Relaxed structures: MgHgS2

Biaxial strain was applied to MgHgS2 in the (001) plane. Positive strain is tensile. Indices refer to the conventional cell of the ordered crystal (Cm). On the cubic axes of the simpler crystal in which Mg and Hg aren't told apart, (001) is of the type {311}. The atoms and the rest of the lattice relaxed, so that the only stress is the imposed one.

MgHgS2 (Cm), relaxed in HSE06 (VASP):
{"group": "Cm", "cell": {"a": 13.597, "b": 4.114, "c": 7.047, "beta": 100.29}, "sites": [["Hg", "2a", 0.0035, 0.5, 0.5051], ["Hg", "2a", 0.2497, 0.5, 0.2382], ["Mg", "2a", 0.0003, 0, 0.9998], ["Mg", "2a", 0.2536, 0, 0.7504], ["S", "2a", 0.0576, 0.5, 0.1747], ["S", "2a", 0.0709, 0, 0.703], ["S", "2a", 0.3119, 0, 0.4413], ["S", "2a", 0.3171, 0.5, 0.9212]]}

MgHgS2 (Cm), relaxed in PBEsol (VASP):
{"group": "Cm", "cell": {"a": 13.545, "b": 4.106, "c": 6.992, "beta": 100.43}, "sites": [["Hg", "2a", 0.2504, 0, 0.7629], ["Hg", "2a", 0.4968, 0, 0.4931], ["Mg", "2a", 0.2466, 0.5, 0.2507], ["Mg", "2a", 0.4995, 0.5, 0.9981], ["S", "2a", 0.1829, 0, 0.0798], ["S", "2a", 0.1878, 0.5, 0.5613], ["S", "2a", 0.4295, 0.5, 0.2972], ["S", "2a", 0.4418, 0, 0.8231]]}

MgHgS2 (Cm), relaxed in LDA (SIESTA):
{"group": "Cm", "cell": {"a": 13.485, "b": 4.106, "c": 6.892, "beta": 100.89}, "sites": [["Hg", "2a", 0.2514, 0, 0.7711], ["Hg", "2a", 0.4974, 0, 0.4832], ["Mg", "2a", 0.2465, 0.5, 0.2576], ["Mg", "2a", 0.4991, 0.5, 0.9903], ["S", "2a", 0.1824, 0, 0.0868], ["S", "2a", 0.1878, 0.5, 0.5696], ["S", "2a", 0.429, 0.5, 0.2913], ["S", "2a", 0.4417, 0, 0.8162]]}

MgHgS2 (Cm), -2% biaxial strain in the (001) plane, relaxed in HSE06 (VASP):
{"group": "Cm", "cell": {"a": 13.326, "b": 4.033, "c": 7.188, "beta": 98.71}, "sites": [["Hg", "2a", 0.2489, 0, 0.7637], ["Hg", "2a", 0.4958, 0, 0.4956], ["Mg", "2a", 0.2459, 0.5, 0.2512], ["Mg", "2a", 0.499, 0.5, 0.9997], ["S", "2a", 0.1832, 0, 0.0785], ["S", "2a", 0.1893, 0.5, 0.5585], ["S", "2a", 0.43, 0.5, 0.296], ["S", "2a", 0.4431, 0, 0.823]]}

MgHgS2 (Cm), -2% biaxial strain in the (001) plane, relaxed in PBEsol (VASP):
{"group": "Cm", "cell": {"a": 13.274, "b": 4.024, "c": 7.143, "beta": 98.73}, "sites": [["Hg", "2a", 0.249, 0, 0.7656], ["Hg", "2a", 0.4964, 0, 0.4932], ["Mg", "2a", 0.2459, 0.5, 0.2528], ["Mg", "2a", 0.4986, 0.5, 0.9971], ["S", "2a", 0.1831, 0, 0.0798], ["S", "2a", 0.1892, 0.5, 0.5617], ["S", "2a", 0.4304, 0.5, 0.2959], ["S", "2a", 0.4426, 0, 0.82]]}

MgHgS2 (Cm), -2% biaxial strain in the (001) plane, relaxed in r2SCAN (VASP):
{"group": "Cm", "cell": {"a": 13.324, "b": 4.032, "c": 7.194, "beta": 98.65}, "sites": [["Hg", "2a", 0.2488, 0, 0.7654], ["Hg", "2a", 0.4957, 0, 0.4949], ["Mg", "2a", 0.2458, 0.5, 0.2513], ["Mg", "2a", 0.4991, 0.5, 0.9988], ["S", "2a", 0.1829, 0, 0.0804], ["S", "2a", 0.1897, 0.5, 0.5582], ["S", "2a", 0.4295, 0.5, 0.2938], ["S", "2a", 0.4438, 0, 0.8233]]}

MgHgS2 (Cm), -2% biaxial strain in the (001) plane, relaxed in LDA (SIESTA):
{"group": "Cm", "cell": {"a": 13.215, "b": 4.024, "c": 7.056, "beta": 99.12}, "sites": [["Hg", "2a", 0.2501, 0, 0.7735], ["Hg", "2a", 0.497, 0, 0.4839], ["Mg", "2a", 0.2456, 0.5, 0.2595], ["Mg", "2a", 0.4982, 0.5, 0.9898], ["S", "2a", 0.1824, 0, 0.0864], ["S", "2a", 0.1891, 0.5, 0.5696], ["S", "2a", 0.43, 0.5, 0.2902], ["S", "2a", 0.4429, 0, 0.8132]]}

MgHgS2 (Cm), -1% biaxial strain in the (001) plane, relaxed in HSE06 (VASP):
{"group": "Cm", "cell": {"a": 13.462, "b": 4.074, "c": 7.116, "beta": 99.48}, "sites": [["Hg", "2a", 0.2496, 0, 0.7627], ["Hg", "2a", 0.4962, 0, 0.4952], ["Mg", "2a", 0.2462, 0.5, 0.2503], ["Mg", "2a", 0.4994, 0.5, 0.9999], ["S", "2a", 0.183, 0, 0.0787], ["S", "2a", 0.1887, 0.5, 0.5586], ["S", "2a", 0.4295, 0.5, 0.2965], ["S", "2a", 0.4427, 0, 0.8241]]}

MgHgS2 (Cm), -1% biaxial strain in the (001) plane, relaxed in PBEsol (VASP):
{"group": "Cm", "cell": {"a": 13.41, "b": 4.065, "c": 7.067, "beta": 99.56}, "sites": [["Hg", "2a", 0.2497, 0, 0.7643], ["Hg", "2a", 0.4966, 0, 0.493], ["Mg", "2a", 0.2462, 0.5, 0.2518], ["Mg", "2a", 0.4991, 0.5, 0.9975], ["S", "2a", 0.183, 0, 0.0799], ["S", "2a", 0.1885, 0.5, 0.5616], ["S", "2a", 0.43, 0.5, 0.2965], ["S", "2a", 0.4422, 0, 0.8215]]}

MgHgS2 (Cm), -1% biaxial strain in the (001) plane, relaxed in r2SCAN (VASP):
{"group": "Cm", "cell": {"a": 13.46, "b": 4.073, "c": 7.12, "beta": 99.44}, "sites": [["Hg", "2a", 0.2496, 0, 0.7644], ["Hg", "2a", 0.4961, 0, 0.4944], ["Mg", "2a", 0.2461, 0.5, 0.2504], ["Mg", "2a", 0.4994, 0.5, 0.9991], ["S", "2a", 0.1827, 0, 0.0806], ["S", "2a", 0.1891, 0.5, 0.5584], ["S", "2a", 0.429, 0.5, 0.2943], ["S", "2a", 0.4433, 0, 0.8245]]}

MgHgS2 (Cm), -1% biaxial strain in the (001) plane, relaxed in LDA (SIESTA):
{"group": "Cm", "cell": {"a": 13.351, "b": 4.065, "c": 6.973, "beta": 99.98}, "sites": [["Hg", "2a", 0.0027, 0.5, 0.5168], ["Hg", "2a", 0.2493, 0.5, 0.2275], ["Mg", "2a", 0.0014, 0, 0.0102], ["Mg", "2a", 0.2539, 0, 0.7413], ["S", "2a", 0.0577, 0.5, 0.1855], ["S", "2a", 0.0705, 0, 0.7093], ["S", "2a", 0.3115, 0, 0.4301], ["S", "2a", 0.3177, 0.5, 0.9132]]}

MgHgS2 (Cm), +1% biaxial strain in the (001) plane, relaxed in HSE06 (VASP):
{"group": "Cm", "cell": {"a": 13.734, "b": 4.156, "c": 6.976, "beta": 101.16}, "sites": [["Hg", "2a", 0.0033, 0.5, 0.5054], ["Hg", "2a", 0.2491, 0.5, 0.2392], ["Mg", "2a", 0.2534, 0, 0.7512], ["Mg", "2a", 0.4999, 0.5, 0.9994], ["S", "2a", 0.0579, 0.5, 0.1735], ["S", "2a", 0.0714, 0, 0.7026], ["S", "2a", 0.3124, 0, 0.4413], ["S", "2a", 0.3172, 0.5, 0.9212]]}

MgHgS2 (Cm), +1% biaxial strain in the (001) plane, relaxed in PBEsol (VASP):
{"group": "Cm", "cell": {"a": 13.68, "b": 4.147, "c": 6.918, "beta": 101.36}, "sites": [["Hg", "2a", 0.0029, 0.5, 0.5069], ["Hg", "2a", 0.249, 0.5, 0.2383], ["Mg", "2a", 0.0001, 0, 0.0014], ["Mg", "2a", 0.2532, 0, 0.7503], ["S", "2a", 0.0586, 0.5, 0.1755], ["S", "2a", 0.0709, 0, 0.7023], ["S", "2a", 0.3128, 0, 0.4389], ["S", "2a", 0.3172, 0.5, 0.9203]]}

MgHgS2 (Cm), +1% biaxial strain in the (001) plane, relaxed in r2SCAN (VASP):
{"group": "Cm", "cell": {"a": 13.732, "b": 4.155, "c": 6.974, "beta": 101.21}, "sites": [["Hg", "2a", 0.2511, 0, 0.7625], ["Hg", "2a", 0.4968, 0, 0.4936], ["Mg", "2a", 0, 0, 0.9999], ["Mg", "2a", 0.2464, 0.5, 0.2487], ["S", "2a", 0.1823, 0, 0.0807], ["S", "2a", 0.1879, 0.5, 0.5586], ["S", "2a", 0.4279, 0.5, 0.2951], ["S", "2a", 0.4427, 0, 0.827]]}

MgHgS2 (Cm), +1% biaxial strain in the (001) plane, relaxed in LDA (SIESTA):
{"group": "Cm", "cell": {"a": 13.621, "b": 4.147, "c": 6.813, "beta": 101.91}, "sites": [["Hg", "2a", 0.2519, 0, 0.7698], ["Hg", "2a", 0.4976, 0, 0.4834], ["Mg", "2a", 0.2469, 0.5, 0.2564], ["Mg", "2a", 0.4994, 0.5, 0.991], ["S", "2a", 0.1824, 0, 0.0866], ["S", "2a", 0.1872, 0.5, 0.5692], ["S", "2a", 0.4286, 0.5, 0.292], ["S", "2a", 0.4413, 0, 0.8178]]}

MgHgS2 (Cm), +2% biaxial strain in the (001) plane, relaxed in HSE06 (VASP):
{"group": "Cm", "cell": {"a": 13.87, "b": 4.197, "c": 6.908, "beta": 102.05}, "sites": [["Hg", "2a", 0.2515, 0, 0.7599], ["Hg", "2a", 0.4969, 0, 0.4944], ["Mg", "2a", 0.0004, 0, 0.001], ["Mg", "2a", 0.2467, 0.5, 0.2479], ["S", "2a", 0.1827, 0, 0.0788], ["S", "2a", 0.1871, 0.5, 0.5587], ["S", "2a", 0.4282, 0.5, 0.2977], ["S", "2a", 0.4418, 0, 0.8276]]}

MgHgS2 (Cm), +2% biaxial strain in the (001) plane, relaxed in PBEsol (VASP):
{"group": "Cm", "cell": {"a": 13.817, "b": 4.188, "c": 6.844, "beta": 102.37}, "sites": [["Hg", "2a", 0.2516, 0, 0.7608], ["Hg", "2a", 0.4972, 0, 0.493], ["Mg", "2a", 0.0003, 0, 0.9992], ["Mg", "2a", 0.247, 0.5, 0.2488], ["S", "2a", 0.1828, 0, 0.0796], ["S", "2a", 0.1867, 0.5, 0.5608], ["S", "2a", 0.4286, 0.5, 0.298], ["S", "2a", 0.4412, 0, 0.8259]]}

MgHgS2 (Cm), +2% biaxial strain in the (001) plane, relaxed in r2SCAN (VASP):
{"group": "Cm", "cell": {"a": 13.868, "b": 4.197, "c": 6.901, "beta": 102.16}, "sites": [["Hg", "2a", 0.2519, 0, 0.7616], ["Hg", "2a", 0.4971, 0, 0.4934], ["Mg", "2a", 0.0003, 0, 0.0005], ["Mg", "2a", 0.2465, 0.5, 0.2478], ["S", "2a", 0.1822, 0, 0.0806], ["S", "2a", 0.1874, 0.5, 0.5586], ["S", "2a", 0.4274, 0.5, 0.2954], ["S", "2a", 0.4425, 0, 0.8282]]}

MgHgS2 (Cm), +2% biaxial strain in the (001) plane, relaxed in LDA (SIESTA):
{"group": "Cm", "cell": {"a": 13.758, "b": 4.189, "c": 6.734, "beta": 103.02}, "sites": [["Hg", "2a", 0.0023, 0.5, 0.5162], ["Hg", "2a", 0.2475, 0.5, 0.2317], ["Mg", "2a", 0.0003, 0, 0.0081], ["Mg", "2a", 0.2528, 0, 0.7449], ["S", "2a", 0.0591, 0.5, 0.1803], ["S", "2a", 0.0719, 0, 0.7073], ["S", "2a", 0.3133, 0, 0.4314], ["S", "2a", 0.3175, 0.5, 0.9139]]}

MgHgS2 (Cm), +2% biaxial strain in the (001) plane, other dimensions held, relaxed in HSE06 (VASP):
{"group": "Cm", "cell": {"a": 13.87, "b": 4.197, "c": 7.049, "beta": 100.5}, "sites": [["Hg", "2a", 0.0033, 0.5, 0.5048], ["Hg", "2a", 0.2494, 0.5, 0.2412], ["Mg", "2a", 0.2532, 0, 0.7518], ["Mg", "2a", 0.4998, 0.5, 0.9992], ["S", "2a", 0.0584, 0.5, 0.1731], ["S", "2a", 0.0709, 0, 0.7008], ["S", "2a", 0.3126, 0, 0.4413], ["S", "2a", 0.3171, 0.5, 0.9218]]}

MgHgS2 (Cm), +2% biaxial strain in the (001) plane, other dimensions held, relaxed in PBEsol (VASP):
{"group": "Cm", "cell": {"a": 13.816, "b": 4.188, "c": 6.997, "beta": 100.63}, "sites": [["Hg", "2a", 0.0029, 0.5, 0.506], ["Hg", "2a", 0.2493, 0.5, 0.2407], ["Mg", "2a", 0.253, 0, 0.7511], ["Mg", "2a", 0.5, 0.5, 0.0009], ["S", "2a", 0.0591, 0.5, 0.1748], ["S", "2a", 0.0704, 0, 0.7001], ["S", "2a", 0.313, 0, 0.4391], ["S", "2a", 0.3171, 0.5, 0.9212]]}

MgHgS2 (Cm), +2% biaxial strain in the (001) plane, other dimensions held, relaxed in r2SCAN (VASP):
{"group": "Cm", "cell": {"a": 13.868, "b": 4.197, "c": 7.051, "beta": 100.5}, "sites": [["Hg", "2a", 0.0033, 0.5, 0.5054], ["Hg", "2a", 0.2491, 0.5, 0.2401], ["Mg", "2a", 0.2533, 0, 0.7521], ["Mg", "2a", 0.4997, 0.5, 0.9995], ["S", "2a", 0.0577, 0.5, 0.1721], ["S", "2a", 0.0717, 0, 0.7028], ["S", "2a", 0.3123, 0, 0.4417], ["S", "2a", 0.3175, 0.5, 0.9201]]}

MgHgS2 (Cm), +2% biaxial strain in the (001) plane, other dimensions held, relaxed in LDA (SIESTA):
{"group": "Cm", "cell": {"a": 13.755, "b": 4.189, "c": 6.898, "beta": 101.09}, "sites": [["Hg", "2a", 0.0024, 0.5, 0.5135], ["Hg", "2a", 0.2485, 0.5, 0.2353], ["Mg", "2a", 0.0004, 0, 0.0067], ["Mg", "2a", 0.2529, 0, 0.7461], ["S", "2a", 0.0594, 0.5, 0.1799], ["S", "2a", 0.0705, 0, 0.7033], ["S", "2a", 0.3132, 0, 0.4327], ["S", "2a", 0.3173, 0.5, 0.9165]]}
